Relaxed structures: ErSF

In ErSF, every S atom was replaced by O, Se or Te. Each began in the structure of ErSF, and the atoms and the lattice relaxed within its symmetry.

ErSF (P4/nmm), spin-polarized, not the ground state, relaxed in PBEsol (VASP):
{"group": "P4/nmm", "origin": 2, "cell": {"a": 3.723, "c": 6.75}, "sites": [["Er", "2c", 0.25, 0.25, 0.7741], ["F", "2a", 0.25, 0.75, 0], ["S", "2c", 0.25, 0.25, 0.3588]]}

ErSF (P4/nmm), spin-polarized, not the ground state, relaxed in r2SCAN (our DFT code):
{"group": "P4/nmm", "origin": 2, "cell": {"a": 3.745, "c": 6.843}, "sites": [["Er", "2c", 0.25, 0.25, 0.7742], ["F", "2a", 0.25, 0.75, 0], ["S", "2c", 0.25, 0.25, 0.3575]]}

ErOF (P4/nmm), spin-polarized, relaxed in PBEsol (VASP):
{"group": "P4/nmm", "origin": 2, "cell": {"a": 3.354, "c": 6.01}, "sites": [["Er", "2c", 0.25, 0.25, 0.732], ["F", "2a", 0.25, 0.75, 0], ["O", "2c", 0.25, 0.25, 0.3588]]}

ErOF (P4/nmm), spin-polarized, relaxed in r2SCAN (our DFT code):
{"group": "P4/nmm", "origin": 2, "cell": {"a": 3.377, "c": 6.006}, "sites": [["Er", "2c", 0.25, 0.25, 0.7313], ["F", "2a", 0.25, 0.75, 0], ["O", "2c", 0.25, 0.25, 0.3614]]}

ErSeF (P4/nmm), spin-polarized, relaxed in r2SCAN (our DFT code):
{"group": "P4/nmm", "origin": 2, "cell": {"a": 3.846, "c": 7.137}, "sites": [["Er", "2c", 0.25, 0.25, 0.7884], ["F", "2a", 0.25, 0.75, 0], ["Se", "2c", 0.25, 0.25, 0.358]]}

ErTeF (P4/nmm), spin-polarized, relaxed in r2SCAN (our DFT code):
{"group": "P4/nmm", "origin": 2, "cell": {"a": 3.989, "c": 7.931}, "sites": [["Er", "2c", 0.25, 0.25, 0.8176], ["F", "2a", 0.25, 0.75, 0], ["Te", "2c", 0.25, 0.25, 0.3525]]}

ErSeF (P4/nmm), held on the lattice of ErSF, spin-polarized, relaxed in PBEsol (VASP):
{"group": "P4/nmm", "origin": 2, "cell": {"a": 3.721, "c": 6.752}, "sites": [["Er", "2c", 0.25, 0.25, 0.7869], ["F", "2a", 0.25, 0.75, 0], ["Se", "2c", 0.25, 0.25, 0.3656]]}

ErSeF (P4/nmm), held on the lattice of ErSF, spin-polarized, relaxed in r2SCAN (our DFT code):
{"group": "P4/nmm", "origin": 2, "cell": {"a": 3.744, "c": 6.846}, "sites": [["Er", "2c", 0.25, 0.25, 0.7856], ["F", "2a", 0.25, 0.75, 0], ["Se", "2c", 0.25, 0.25, 0.3616]]}
